Relaxed structures from a DFT study of interstitial Ta in BN (F-43m)

They can include metastable forms and reference structures, such as a clean host or a free molecule. Learned potentials proposed many of the starting structures, and made any amorphous part.

A periodic cell (B140N140Ta, charge +1), relaxed in r2SCAN with forces of up to 0.28 eV/Å left:
281
Lattice="0 -10.829 -7.2194 10.829 7.2194 0 7.2194 0 10.829" pbc="T T T"
N 0.899 -9.93 -6.307
N 9.957 -4.48 -6.315
N 2.641 -8.132 -6.239
B 3.553 -9.056 -5.354
B 1.772 -7.221 -5.378
B 7.221 -5.337 -5.363
B 9.029 -3.593 -5.407
B 10.825 -1.806 -5.409
B 5.321 -7.246 -5.302
N 2.679 -9.947 -4.479
N 0.885 -8.126 -4.492
N 2.695 -6.314 -4.493
N 6.306 -6.317 -4.495
N 4.506 -4.504 -4.501
N 8.117 -4.468 -4.468
N 6.312 -2.696 -4.504
N 9.927 -2.706 -4.508
N 4.442 -8.137 -4.429
B 1.786 -9.027 -3.591
B 3.573 -7.219 -3.566
B 7.208 -7.213 -3.588
B 1.808 -5.41 -3.608
B 5.402 -5.404 -3.592
B 9.02 -5.399 -3.589
B 3.606 -3.602 -3.602
B 7.214 -3.586 -3.586
B 10.825 -3.61 -3.605
B 9.023 -1.811 -3.612
B 10.828 -0.008 -3.608
N 8.138 0.841 -2.779
N 2.687 -8.122 -2.685
N 6.311 -8.123 -2.695
N 4.503 -6.312 -2.692
N 8.116 -6.313 -2.703
N 2.705 -4.508 -2.702
N 6.311 -4.505 -2.697
N 9.923 -4.506 -2.702
N 4.509 -2.704 -2.702
N 8.117 -2.695 -2.694
N 11.723 -2.706 -2.705
N 6.313 -0.9 -2.707
N 9.928 -0.915 -2.709
N 11.739 0.896 -2.71
B 7.244 1.748 -1.944
B 3.603 -9.021 -1.796
B 5.411 -7.214 -1.794
B 9.021 -7.219 -1.808
B 3.606 -5.409 -1.795
B 7.215 -5.409 -1.798
B 10.827 -5.41 -1.814
B 1.808 -3.606 -1.806
B 5.408 -3.606 -1.797
B 9.019 -3.604 -1.797
B 12.634 -3.598 -1.819
B 3.607 -1.805 -1.803
B 7.213 -1.801 -1.799
B 10.828 -1.812 -1.801
B 5.404 0.004 -1.804
B 9.031 -0.032 -1.825
B 12.63 -0.004 -1.794
B 10.859 1.795 -1.826
N 8.329 2.505 -1.178
N 4.512 -8.118 -0.901
N 8.128 -8.12 -0.9
N 2.703 -6.316 -0.897
N 6.318 -6.314 -0.898
N 9.921 -6.318 -0.919
N 4.508 -4.509 -0.895
N 8.121 -4.51 -0.9
N 11.731 -4.487 -0.936
N 2.703 -2.709 -0.9
N 6.313 -2.705 -0.897
N 9.923 -2.705 -0.898
N 13.538 -2.698 -0.912
N 0.898 -0.909 -0.904
N 4.503 -0.907 -0.896
N 8.117 -0.9 -0.899
N 11.736 -0.914 -0.898
N 6.304 0.905 -0.891
N 9.972 0.852 -0.917
N 11.731 2.705 -0.906
N 9.924 4.507 -0.913
B 12.645 -5.365 -0.077
B 5.423 -9.017 -0.004
B 3.611 -7.217 0.001
B 7.225 -7.217 0.001
B 5.415 -5.413 0.003
B 9.025 -5.416 -0.004
B 3.606 -3.611 0.004
B 7.219 -3.61 0.002
B 10.829 -3.605 -0.006
B 14.451 -3.586 -0.028
B 1.792 -1.819 0.002
B 5.408 -1.811 0.005
B 9.021 -1.807 0.003
B 12.639 -1.806 -0.004
B 3.567 -0.051 0.023
B 7.207 -0.011 0
B 10.85 -0.026 0.001
B 9.109 1.727 -0.045
B 12.635 1.803 0.002
B 10.831 3.611 -0.01
B 9.058 5.479 0.004
B 5.286 1.668 0.148
Ta 7.251 3.332 0.077
N 11.732 -6.273 0.785
N 13.546 -4.466 0.847
N 6.325 -8.118 0.898
N 4.514 -6.317 0.901
N 8.13 -6.317 0.902
N 2.704 -4.516 0.904
N 6.32 -4.513 0.903
N 9.934 -4.517 0.897
N 4.508 -2.713 0.907
N 8.125 -2.709 0.902
N 11.73 -2.701 0.896
N 15.352 -2.697 0.889
N 2.678 -0.935 0.915
N 6.312 -0.912 0.913
N 9.924 -0.903 0.905
N 13.539 -0.902 0.899
N 8.102 0.911 0.897
N 11.73 0.899 0.902
N 9.915 2.712 0.886
N 11.721 4.502 0.902
N 4.433 0.782 0.985
N 8.231 4.717 1.04
N 6.069 2.447 1.216
B 7.229 -9.019 1.801
B 5.422 -7.219 1.799
B 9.032 -7.219 1.808
B 3.613 -5.418 1.802
B 7.227 -5.416 1.8
B 10.84 -5.419 1.797
B 5.419 -3.614 1.804
B 9.03 -3.613 1.8
B 12.635 -3.59 1.786
B 16.262 -3.591 1.791
B 3.598 -1.828 1.815
B 7.224 -1.813 1.808
B 10.828 -1.805 1.805
B 14.446 -1.801 1.796
B 1.791 -0.014 1.817
B 9.03 -0.008 1.815
B 12.637 -0.004 1.803
B 10.831 1.797 1.808
B 12.63 3.601 1.805
B 10.838 5.421 1.809
B 5.389 -0.067 1.855
B 7.173 1.707 1.945
B 9.061 3.655 1.853
N 13.483 -6.076 2.626
N 6.329 -9.919 2.7
N 8.128 -8.122 2.709
N 6.326 -6.32 2.699
N 9.934 -6.326 2.717
N 4.518 -4.518 2.702
N 8.134 -4.514 2.7
N 11.709 -4.481 2.7
N 15.36 -4.484 2.689
N 6.326 -2.713 2.705
N 9.925 -2.702 2.705
N 13.538 -2.704 2.696
N 4.501 -0.941 2.736
N 8.125 -0.906 2.712
N 11.731 -0.904 2.702
N 15.348 -0.905 2.698
N 9.923 0.903 2.705
N 13.539 0.897 2.701
N 8.108 2.71 2.72
N 11.727 2.701 2.704
N 9.947 4.519 2.738
N 13.53 4.498 2.71
N 11.727 6.312 2.716
N 6.302 0.822 2.797
B 7.231 -10.817 3.609
B 9.004 -9.032 3.63
B 7.226 -7.221 3.605
B 5.428 -5.42 3.595
B 9.03 -5.412 3.608
B 12.602 -5.319 3.618
B 7.237 -3.614 3.598
B 10.817 -3.594 3.608
B 14.443 -3.593 3.601
B 5.422 -1.826 3.618
B 9.03 -1.806 3.609
B 12.635 -1.805 3.604
B 16.251 -1.804 3.601
B 3.601 -0.016 3.626
B 10.832 -0.005 3.607
B 14.445 -0.008 3.597
B 9.031 1.799 3.62
B 12.638 1.796 3.602
B 10.84 3.607 3.62
B 14.446 3.6 3.603
B 12.634 5.409 3.61
B 10.73 -7.234 3.717
B 7.222 -0.039 3.653
B 5.391 1.783 3.662
N 8.126 -6.319 4.51
N 11.715 -6.321 4.546
N 6.343 -4.516 4.488
N 9.932 -4.508 4.512
N 13.531 -4.478 4.529
N 4.528 -2.718 4.5
N 8.135 -2.708 4.506
N 11.728 -2.698 4.513
N 15.345 -2.708 4.505
N 6.326 -0.925 4.532
N 9.931 -0.9 4.511
N 13.539 -0.911 4.499
N 17.153 -0.908 4.504
N 4.502 0.89 4.534
N 8.128 0.898 4.522
N 11.732 0.896 4.501
N 15.354 0.89 4.492
N 9.926 2.705 4.509
N 13.544 2.698 4.498
N 11.736 4.51 4.51
N 13.535 6.315 4.508
B 7.236 -5.417 5.397
B 10.817 -5.404 5.438
B 5.455 -3.616 5.376
B 9.036 -3.607 5.408
B 12.625 -3.588 5.429
B 7.235 -1.812 5.415
B 10.83 -1.798 5.418
B 14.439 -1.812 5.405
B 5.423 -0.007 5.421
B 9.035 0.001 5.42
B 12.637 -0.011 5.397
B 16.252 -0.013 5.397
B 7.226 1.804 5.422
B 10.831 1.8 5.403
B 14.459 1.791 5.38
B 12.646 3.609 5.39
B 14.456 5.42 5.387
N 15.407 2.697 6.245
N 8.142 -4.512 6.3
N 6.342 -2.71 6.3
N 9.931 -2.702 6.317
N 8.134 -0.9 6.316
N 11.733 -0.894 6.319
N 15.345 -0.922 6.295
N 6.325 0.904 6.316
N 9.936 0.908 6.319
N 13.546 0.88 6.279
N 17.164 0.888 6.295
N 11.735 2.703 6.288
N 13.563 4.527 6.262
N 15.354 6.32 6.304
B 14.526 3.61 7.088
B 7.256 -3.611 7.186
B 9.034 -1.798 7.218
B 12.628 -1.798 7.224
B 7.232 0.005 7.214
B 10.836 0.014 7.225
B 14.442 -0.034 7.18
B 9.035 1.808 7.223
B 12.652 1.798 7.154
B 16.279 1.786 7.165
B 10.826 3.609 7.183
B 16.271 5.424 7.194
N 13.666 2.7 7.898
N 8.132 -2.704 8.115
N 6.329 -0.896 8.111
N 9.933 -0.895 8.124
N 8.129 0.906 8.12
N 11.749 0.935 8.137
N 9.944 2.716 8.132
N 17.207 2.698 8.058
N 15.373 4.515 8.077
B 12.852 3.754 8.556
B 16.324 3.602 8.922
B 7.226 -1.8 9.013
B 9.018 -0.007 9.027
B 14.459 5.491 8.953
B 10.802 1.796 9.063
N 9.899 0.877 9.943
B 12.717 3.317 9.937
N 11.533 2.579 10.19

A periodic cell (B140N140Ta, charge +5), relaxed in r2SCAN with forces of up to 0.27 eV/Å left:
281
Lattice="0 -10.829 -7.2194 10.829 7.2194 0 7.2194 0 10.829" pbc="T T T"
N 0.908 -9.93 -6.317
N 2.712 -8.125 -6.318
N 9.928 -4.511 -6.315
B 3.616 -9.016 -5.416
B 1.811 -7.226 -5.423
B 5.409 -7.215 -5.413
B 7.2 -5.401 -5.399
B 9.012 -3.595 -5.396
B 10.833 -1.81 -5.415
N 2.714 -9.922 -4.509
N 0.905 -8.136 -4.521
N 4.516 -8.12 -4.51
N 2.714 -6.323 -4.519
N 6.316 -6.314 -4.508
N 4.523 -4.512 -4.52
N 8.119 -4.511 -4.506
N 6.321 -2.708 -4.511
N 9.925 -2.708 -4.507
B 1.807 -9.028 -3.613
B 3.616 -7.222 -3.618
B 7.19 -7.211 -3.581
B 1.819 -5.428 -3.643
B 5.419 -5.41 -3.614
B 8.998 -5.39 -3.579
B 3.639 -3.607 -3.638
B 7.215 -3.605 -3.602
B 10.821 -3.584 -3.582
B 5.425 -1.805 -3.611
B 9.018 -1.813 -3.607
B 10.827 -0.032 -3.637
N 2.712 -8.132 -2.711
N 6.308 -8.118 -2.696
N 4.523 -6.319 -2.71
N 8.116 -6.311 -2.697
N 2.747 -4.516 -2.743
N 6.318 -4.511 -2.705
N 9.921 -4.508 -2.697
N 4.521 -2.705 -2.711
N 8.119 -2.71 -2.705
N 11.73 -2.7 -2.696
N 6.32 -0.905 -2.708
N 9.923 -0.912 -2.709
N 8.121 0.895 -2.709
N 11.736 0.861 -2.744
B 1.891 -3.598 -1.899
B 10.818 1.719 -1.898
B 3.614 -9.032 -1.805
B 5.419 -7.221 -1.8
B 9.008 -7.206 -1.78
B 3.649 -5.419 -1.838
B 7.218 -5.408 -1.795
B 10.813 -5.4 -1.782
B 5.434 -3.6 -1.818
B 9.014 -3.609 -1.796
B 12.629 -3.607 -1.795
B 3.641 -1.78 -1.831
B 7.217 -1.811 -1.81
B 10.816 -1.821 -1.81
B 5.418 0.003 -1.813
B 8.999 -0.031 -1.827
B 12.64 -0.039 -1.837
B 7.199 1.789 -1.819
N 11.89 2.547 -1.067
N 9.737 4.7 -1.096
N 4.52 -8.13 -0.895
N 8.122 -8.118 -0.898
N 2.755 -6.365 -0.92
N 6.319 -6.315 -0.897
N 9.923 -6.314 -0.897
N 4.516 -4.513 -0.899
N 8.119 -4.511 -0.897
N 11.726 -4.511 -0.9
N 2.721 -2.71 -0.9
N 6.318 -2.708 -0.904
N 9.921 -2.709 -0.9
N 13.534 -2.708 -0.899
N 0.907 -0.9 -0.904
N 4.521 -0.899 -0.907
N 8.116 -0.911 -0.905
N 11.73 -0.904 -0.897
N 6.316 0.899 -0.906
N 9.929 0.889 -0.899
N 8.118 2.705 -0.905
B 3.696 -3.549 -0.062
B 10.765 -0.086 -0.059
B 12.712 1.726 -0.147
B 5.425 -9.027 0.001
B 3.643 -7.253 -0.002
B 7.226 -7.217 0.008
B 5.448 -5.412 -0.005
B 9.021 -5.413 0.01
B 12.622 -5.414 0.004
B 7.226 -3.61 -0.001
B 10.819 -3.619 0.004
B 14.435 -3.612 0
B 5.429 -1.797 -0.011
B 9.007 -1.826 -0.007
B 12.628 -1.837 -0.005
B 1.892 -1.71 -0.013
B 3.639 0.031 -0.007
B 7.191 -0.026 -0.007
B 8.929 1.721 -0.012
B 5.414 1.81 -0.004
B 7.195 3.611 0
Ta 10.793 3.648 -0.039
B 8.935 5.502 0.001
N 6.324 -8.126 0.909
N 4.537 -6.328 0.906
N 8.123 -6.317 0.907
N 11.73 -6.317 0.904
N 2.69 -4.548 0.94
N 6.323 -4.512 0.905
N 9.925 -4.514 0.905
N 13.526 -4.509 0.899
N 4.514 -2.712 0.904
N 8.12 -2.711 0.904
N 11.726 -2.713 0.903
N 15.341 -2.703 0.903
N 2.749 -0.866 0.906
N 6.308 -0.913 0.903
N 9.925 -0.907 0.905
N 13.544 -0.925 0.905
N 4.525 0.912 0.903
N 8.084 0.864 0.906
N 11.765 0.92 0.939
N 6.319 2.709 0.904
N 8.119 4.513 0.904
N 9.76 2.546 1.063
N 11.895 4.678 1.064
B 7.233 -9.022 1.807
B 5.45 -7.237 1.819
B 9.03 -7.218 1.809
B 3.783 -5.43 1.822
B 7.234 -5.419 1.81
B 10.826 -5.418 1.809
B 5.448 -3.605 1.805
B 9.023 -3.619 1.807
B 12.625 -3.619 1.809
B 16.239 -3.587 1.796
B 3.649 -1.772 1.811
B 7.216 -1.815 1.805
B 10.816 -1.839 1.805
B 14.451 -1.831 1.818
B 12.645 -0.171 1.821
B 1.818 0.031 1.814
B 5.418 0.005 1.806
B 8.988 -0.04 1.812
B 7.187 1.797 1.816
B 12.653 1.785 1.826
B 10.679 1.726 1.884
B 8.929 3.623 1.89
B 12.714 3.758 1.885
B 10.817 5.508 1.89
N 6.321 -9.928 2.709
N 8.127 -8.124 2.71
N 6.327 -6.324 2.714
N 9.929 -6.318 2.709
N 4.537 -4.515 2.72
N 8.124 -4.516 2.71
N 11.732 -4.514 2.709
N 15.302 -4.473 2.703
N 6.32 -2.711 2.71
N 9.925 -2.712 2.709
N 13.529 -2.704 2.712
N 4.523 -0.898 2.713
N 8.115 -0.915 2.712
N 11.727 -0.924 2.719
N 15.345 -0.907 2.715
N 6.313 0.9 2.714
N 13.518 0.919 2.691
N 8.084 2.705 2.747
N 11.766 2.672 2.69
N 9.928 4.509 2.72
N 11.735 6.353 2.747
N 9.904 0.854 2.757
N 13.585 4.532 2.758
B 7.226 -10.809 3.61
B 9.033 -9.018 3.606
B 7.235 -7.227 3.615
B 10.831 -7.219 3.608
B 5.45 -5.43 3.627
B 9.03 -5.419 3.61
B 12.628 -5.415 3.612
B 7.229 -3.617 3.611
B 10.83 -3.619 3.612
B 14.417 -3.594 3.617
B 5.426 -1.804 3.615
B 9.023 -1.818 3.614
B 12.638 -1.832 3.628
B 16.259 -1.817 3.624
B 3.614 0.008 3.614
B 7.213 -0.003 3.616
B 10.821 -0.034 3.645
B 5.409 1.807 3.615
B 8.989 1.802 3.65
B 14.474 3.613 3.646
B 12.637 5.448 3.649
B 14.51 -0.074 3.681
B 10.763 3.673 3.697
B 12.646 1.789 3.781
N 8.127 -6.322 4.515
N 11.734 -6.318 4.511
N 6.324 -4.52 4.517
N 9.93 -4.514 4.513
N 13.537 -4.51 4.514
N 4.523 -2.713 4.524
N 8.124 -2.711 4.514
N 11.736 -2.711 4.516
N 15.342 -2.708 4.519
N 6.319 -0.905 4.515
N 9.931 -0.912 4.522
N 13.541 -0.905 4.515
N 17.151 -0.91 4.515
N 4.511 0.902 4.515
N 8.116 0.902 4.524
N 11.731 0.892 4.537
N 15.344 0.892 4.513
N 9.926 2.709 4.518
N 13.545 2.705 4.535
N 11.727 4.511 4.515
N 13.537 6.323 4.523
B 7.228 -5.425 5.411
B 10.836 -5.417 5.406
B 5.425 -3.618 5.419
B 9.032 -3.613 5.407
B 12.638 -3.613 5.416
B 7.226 -1.805 5.411
B 10.836 -1.813 5.419
B 14.448 -1.817 5.432
B 5.416 0.004 5.411
B 9.025 -0.001 5.421
B 12.645 -0.017 5.445
B 16.257 -0.019 5.425
B 7.212 1.813 5.422
B 10.819 1.809 5.448
B 14.453 1.787 5.441
B 12.623 3.618 5.442
B 14.438 5.417 5.42
N 8.127 -4.518 6.316
N 6.32 -2.709 6.318
N 9.934 -2.708 6.315
N 8.128 -0.9 6.314
N 11.738 -0.906 6.32
N 15.343 -0.908 6.321
N 6.319 0.911 6.311
N 9.928 0.905 6.32
N 13.541 0.896 6.323
N 17.147 0.892 6.314
N 11.729 2.708 6.322
N 15.342 2.697 6.316
N 13.523 4.512 6.309
N 15.337 6.321 6.311
B 7.225 -3.613 7.195
B 9.043 -1.791 7.198
B 7.226 0.026 7.195
B 10.838 0.006 7.218
B 14.438 -0.013 7.222
B 9.028 1.814 7.225
B 12.63 1.801 7.227
B 16.234 1.784 7.204
B 10.824 3.615 7.231
B 14.412 3.605 7.199
B 16.234 5.424 7.191
N 8.127 -2.707 8.117
N 6.315 -0.862 8.08
N 9.934 -0.9 8.118
N 8.129 0.906 8.119
N 11.734 0.902 8.119
N 9.929 2.71 8.123
N 13.533 2.703 8.117
N 17.147 2.702 8.117
N 15.299 4.515 8.078
B 7.225 -1.716 8.932
B 16.153 3.606 8.932
B 9.044 0.022 9.009
B 10.834 1.812 9.022
B 12.627 3.608 9.024
B 14.408 5.423 9.014
N 9.935 0.906 9.924
N 11.735 2.708 9.925
N 13.536 4.512 9.925

A periodic cell (B140N140Ta, net moment 1 μB), relaxed in r2SCAN with forces of up to 0.12 eV/Å left:
281
Lattice="0 -10.829 -7.2194 10.829 7.2194 0 7.2194 0 10.829" pbc="T T T"
N 0.9 -9.93 -6.32
N 2.706 -8.145 -6.336
N 9.917 -4.508 -6.307
B 3.608 -9.03 -5.413
B 1.799 -7.258 -5.44
B 5.418 -7.24 -5.416
B 7.219 -5.421 -5.407
B 9.022 -3.608 -5.413
B 10.825 -1.813 -5.417
N 2.699 -6.397 -4.563
N 4.598 -4.644 -4.601
N 2.702 -9.927 -4.507
N 0.893 -8.141 -4.516
N 4.516 -8.14 -4.513
N 6.338 -6.351 -4.508
N 8.117 -4.514 -4.507
N 6.344 -2.706 -4.538
N 9.921 -2.712 -4.51
B 3.667 -4.185 -3.671
B 1.797 -9.033 -3.606
B 3.616 -7.259 -3.615
B 7.225 -7.237 -3.599
B 1.776 -5.539 -3.63
B 5.466 -5.488 -3.601
B 9.012 -5.413 -3.596
B 7.22 -3.61 -3.613
B 10.823 -3.61 -3.602
B 9.019 -1.812 -3.61
B 10.809 -0.029 -3.607
N 2.792 -4.893 -2.794
N 2.702 -8.137 -2.701
N 6.325 -8.141 -2.701
N 4.558 -6.394 -2.695
N 8.113 -6.316 -2.697
N 6.313 -4.514 -2.709
N 9.919 -4.511 -2.7
Ta 2.727 -2.822 -2.713
N 8.116 -2.71 -2.704
N 11.725 -2.712 -2.7
N 9.911 -0.922 -2.702
N 6.386 -0.842 -2.72
N 11.693 0.848 -2.696
N 8.132 0.908 -2.705
N 4.773 -2.493 -2.632
B 3.975 -1.482 -1.952
B 3.606 -9.034 -1.797
B 5.432 -7.255 -1.795
B 9.022 -7.211 -1.804
B 3.626 -5.538 -1.774
B 7.213 -5.415 -1.795
B 10.827 -5.412 -1.803
B 5.448 -3.566 -1.79
B 9.018 -3.613 -1.799
B 12.632 -3.613 -1.801
B 7.233 -1.795 -1.799
B 10.82 -1.818 -1.797
B 9.011 -0.019 -1.795
B 12.619 -0.031 -1.789
B 5.486 0.07 -1.812
B 10.772 1.736 -1.782
B 7.238 1.82 -1.803
B 1.402 -3.579 -1.393
N 4.51 -8.136 -0.891
N 8.12 -8.114 -0.904
N 2.695 -6.37 -0.862
N 6.313 -6.32 -0.896
N 9.926 -6.313 -0.901
N 4.481 -4.51 -0.913
N 8.118 -4.513 -0.895
N 11.731 -4.514 -0.899
N 6.345 -2.702 -0.866
N 9.92 -2.715 -0.894
N 13.534 -2.715 -0.897
N 0.905 -0.9 -0.906
N 8.12 -0.91 -0.889
N 11.72 -0.924 -0.887
N 6.346 0.932 -0.896
N 9.892 0.86 -0.88
N 8.118 2.706 -0.887
N 4.574 -0.803 -0.843
N 11.607 2.555 -0.775
N 9.866 4.513 -0.839
N 2.485 -2.851 -0.668
B 5.409 -9.025 0.004
B 3.606 -7.246 0.023
B 7.216 -7.216 0.003
B 5.402 -5.412 0
B 9.023 -5.415 0.003
B 12.638 -5.414 0
B 3.542 -3.654 0.041
B 7.226 -3.609 0.018
B 10.827 -3.616 0.005
B 14.441 -3.613 0.003
B 5.425 -1.802 0.02
B 9.021 -1.816 0.013
B 12.632 -1.819 0.011
B 3.607 0.025 0.02
B 7.221 -0.003 0.009
B 10.816 -0.029 0.021
B 5.419 1.81 0.003
B 9.003 1.789 0.018
B 7.216 3.609 0.009
B 8.996 5.416 0.028
B 1.759 -1.798 0.068
B 12.614 1.735 0.063
B 10.738 3.597 0.094
N 6.317 -8.121 0.903
N 4.509 -6.325 0.909
N 8.12 -6.317 0.903
N 11.736 -6.316 0.901
N 6.31 -4.513 0.903
N 9.927 -4.516 0.907
N 13.54 -4.515 0.904
N 4.488 -2.709 0.895
N 8.126 -2.712 0.919
N 11.73 -2.718 0.91
N 15.342 -2.71 0.906
N 2.699 -0.891 0.916
N 6.317 -0.902 0.915
N 9.92 -0.918 0.918
N 13.537 -0.922 0.918
N 4.511 0.913 0.913
N 8.112 0.894 0.914
N 11.717 0.859 0.942
N 6.317 2.701 0.906
N 9.88 2.692 0.949
N 8.104 4.511 0.923
N 2.687 -4.567 0.955
N 11.666 4.513 0.972
B 7.219 -9.018 1.802
B 5.417 -7.219 1.806
B 9.024 -7.218 1.801
B 7.215 -5.415 1.805
B 10.831 -5.418 1.804
B 5.4 -3.611 1.798
B 9.026 -3.614 1.813
B 12.638 -3.616 1.806
B 16.241 -3.606 1.807
B 3.598 -1.805 1.804
B 7.216 -1.807 1.81
B 10.831 -1.815 1.814
B 14.444 -1.814 1.809
B 1.798 0.004 1.813
B 5.409 -0.001 1.811
B 9.019 -0.004 1.81
B 12.634 -0.024 1.825
B 7.212 1.798 1.811
B 10.817 1.796 1.824
B 14.433 1.783 1.827
B 8.996 3.61 1.833
B 12.612 3.6 1.831
B 10.798 5.419 1.839
N 6.32 -9.925 2.704
N 8.124 -8.122 2.702
N 6.319 -6.317 2.707
N 9.928 -6.322 2.704
N 4.511 -4.514 2.71
N 8.119 -4.514 2.708
N 11.736 -4.52 2.706
N 15.339 -4.511 2.711
N 6.302 -2.708 2.698
N 9.929 -2.712 2.714
N 13.546 -2.714 2.705
N 4.504 -0.903 2.706
N 8.115 -0.9 2.705
N 11.738 -0.913 2.713
N 15.349 -0.905 2.705
N 6.311 0.898 2.709
N 9.922 0.911 2.702
N 13.541 0.887 2.721
N 8.111 2.703 2.716
N 11.721 2.705 2.72
N 9.902 4.518 2.729
N 13.53 4.512 2.71
N 11.722 6.322 2.719
B 7.219 -10.827 3.609
B 9.023 -9.031 3.6
B 7.22 -7.219 3.606
B 10.83 -7.24 3.591
B 5.419 -5.412 3.611
B 9.021 -5.418 3.608
B 12.641 -5.424 3.6
B 7.204 -3.606 3.598
B 10.838 -3.615 3.609
B 14.446 -3.613 3.605
B 5.406 -1.804 3.604
B 9.022 -1.792 3.595
B 12.654 -1.81 3.601
B 16.252 -1.804 3.605
B 3.604 -0.002 3.611
B 7.213 0.002 3.604
B 10.837 0.024 3.583
B 14.451 -0.003 3.61
B 5.414 1.793 3.614
B 9.023 1.82 3.599
B 12.641 1.809 3.61
B 10.821 3.62 3.614
B 14.442 3.612 3.609
B 12.63 5.418 3.612
N 9.941 -0.844 4.449
N 11.737 -6.354 4.481
N 8.122 -6.322 4.509
N 6.322 -4.51 4.515
N 9.933 -4.517 4.511
N 13.547 -4.52 4.503
N 4.516 -2.704 4.513
N 8.09 -2.699 4.479
N 11.759 -2.711 4.492
N 15.351 -2.707 4.503
N 6.304 -0.898 4.505
N 13.556 -0.9 4.501
N 17.151 -0.904 4.508
N 4.507 0.899 4.514
N 8.117 0.929 4.487
N 11.745 0.923 4.496
N 15.352 0.906 4.509
N 9.925 2.726 4.502
N 13.544 2.717 4.507
N 11.731 4.52 4.512
N 13.535 6.317 4.514
B 10.875 -1.753 5.327
B 9.032 0.07 5.346
B 10.826 -5.491 5.357
B 7.226 -5.411 5.422
B 5.425 -3.606 5.42
B 9.011 -3.568 5.378
B 12.657 -3.615 5.395
B 7.2 -1.799 5.398
B 14.46 -1.803 5.397
B 5.408 0.002 5.416
B 12.666 0.025 5.388
B 16.253 0.001 5.409
B 7.218 1.808 5.414
B 10.843 1.842 5.386
B 14.455 1.818 5.407
B 12.643 3.623 5.409
B 14.443 5.417 5.415
N 9.851 -2.5 6.067
N 8.136 -4.51 6.342
N 6.329 -2.706 6.334
N 11.781 -0.86 6.27
N 15.354 -0.899 6.309
N 8.063 -0.805 6.256
N 6.305 0.914 6.319
N 13.562 0.927 6.302
N 17.149 0.897 6.318
N 9.946 0.963 6.268
N 11.746 2.729 6.305
N 15.352 2.714 6.316
N 13.544 4.52 6.315
N 15.344 6.317 6.319
B 9.176 -1.476 6.857
B 10.908 0.106 7.14
B 12.729 -1.751 7.175
B 7.198 0.029 7.221
B 14.474 0.027 7.211
B 9.031 1.825 7.205
B 12.67 1.842 7.203
B 16.239 1.794 7.225
B 10.836 3.618 7.213
B 14.454 3.62 7.217
B 16.25 5.417 7.225
B 7.188 -3.65 7.281
N 10.02 -0.719 8.019
N 6.308 -0.892 8.127
N 8.124 0.916 8.113
N 11.784 0.96 8.099
N 9.933 2.714 8.115
N 13.559 2.726 8.118
N 17.108 2.66 8.143
N 15.349 4.514 8.128
N 7.903 -2.845 8.333
B 9.034 0.03 9.011
B 10.845 1.818 9.01
B 12.644 3.613 9.018
B 16.229 3.602 9.046
B 14.444 5.415 9.025
B 7.158 -1.798 9.067
N 9.934 0.908 9.918
N 11.74 2.704 9.916
N 13.542 4.509 9.925
